Crystal record: FeNi3Ge2O8 (P21/c)

The starting structure is that of Mg3FeSi2O8 (P21/c), with Mg replaced by Ni, and Si replaced by Ge.

VASP relaxed the atoms and the lattice in PBE+U, with PBE PAW potentials (O, Fe_pv, Ni_pv, Ge_d), a 520 eV cutoff, Gaussian smearing of 0.05 eV, U = 5.3 eV on Fe d, U = 6.2 eV on Ni d and 6×2×4 k-points along the computed cell's own vectors. r2SCAN was run once at that geometry, with no U, from the same starting spins. The spins are collinear and spin–orbit coupling is left out, so no moment has an orbital part. An atom's moment is the part within a sphere round it, so the atoms' moments needn't add up to the cell's. In a test, such moments on V to Ni lay typically 0.2 to 0.4 μB from measured ordered moments. In a test, a search of spin orders like the one below ended with antiparallel spins for three in four known antiferromagnets, and with parallel ones for seven in eight ferromagnets.

Computing times, on virtual CPUs of a shared server
Method | k-points | Work | Runs | Total CPU time
PBE+U (VASP) | 6×2×4 | 1 cell of 28 atoms, relaxed | 6 | 25 h
r2SCAN (VASP) | 6×2×4 | 1 cell of 28 atoms, fixed geometry | 1 | 3 h
A total includes any relaxation, mostly from another method's geometry, and further runs for band edges, spin states, other properties or references, whose cells and meshes can differ.

The PBE+U formation energy is against the pure elements, each relaxed by the same method but with no U on Fe or Ni. It includes the fitted corrections of Wang et al. (2021) that the Materials Project uses: −0.687 eV for each O, −2.256 eV for each Fe and −2.541 eV for each Ni. In a test on known compounds, such values lay typically 0.05 eV per atom from measured enthalpies, and over 0.18 in one case of ten. It doesn't show whether the crystal is stable against other compounds.

The crystal is monoclinic (P21/c). Its 28-atom cell in POSCAR format:
FeNi3Ge2O8
1.0
4.996 0 -0.0011
0 10.3833 0
-4.9656 0 6.046
O Fe Ni Ge
16 2 6 4
Direct
0.5445 0.5948 0.2531
0.4555 0.0948 0.2469
0.4555 0.4052 0.7469
0.5445 0.9052 0.7531
0.9633 0.9398 0.2446
0.0367 0.4398 0.2554
0.0367 0.0602 0.7554
0.9633 0.5602 0.7446
0.796 0.668 0.0239
0.204 0.168 0.4761
0.7523 0.3344 0.5143
0.2477 0.8344 0.9857
0.204 0.332 0.9761
0.796 0.832 0.5239
0.2477 0.6656 0.4857
0.7523 0.1656 0.0143
0.5 0.5 0
0.5 0 0.5
0 0.5 0.5
0 0 0
0.7494 0.773 0.2526
0.2506 0.273 0.2474
0.2506 0.227 0.7474
0.7494 0.727 0.7526
0.1938 0.597 0.2555
0.8062 0.097 0.2445
0.8062 0.403 0.7445
0.1938 0.903 0.7555

Spin moments in μB, in the same order of atoms:
PBE+U: 0.07 −0.07 0.07 −0.07 −0.03 0.03 −0.03 0.03 0.02 −0.02 0.03 −0.03 0.02 −0.02 0.03 −0.03 3.74 −3.74 1.78 −1.78 1.80 −1.80 1.80 −1.80 0.00 0.00 0.00 0.00
r2SCAN: 0.11 −0.11 0.11 −0.11 −0.05 0.05 −0.05 0.05 0.04 −0.04 0.04 −0.04 0.04 −0.04 0.04 −0.04 3.63 −3.63 1.67 −1.67 1.68 −1.68 1.68 −1.68 0.00 0.00 0.00 0.00

Net spin moment of the 28-atom cell: PBE+U gives 0.00 μB, r2SCAN gives 0.00 μB
Formation energy: PBE+U gives −1.684 eV/atom
Volume: PBE+U gives 11.20 Å³ per atom

In PBE+U the state given has antiparallel spins that cancel, and a gap at the computed k-points. Its spins started with sizes of 5 μB on Fe and 3 μB on Ni. The crystal was first relaxed from a start with parallel spins, and two other patterns of signs were then tried at that geometry. The lower lay 9 meV per atom of Fe or Ni below the first state, so it was relaxed in its turn and is the one given. The first had parallel spins, with a net moment of 20.00 μB for this cell. So small a difference leaves the true order open. The relaxation kept the symmetry of the atoms and their starting spins. Any distortions of under 0.02 Å were then averaged out.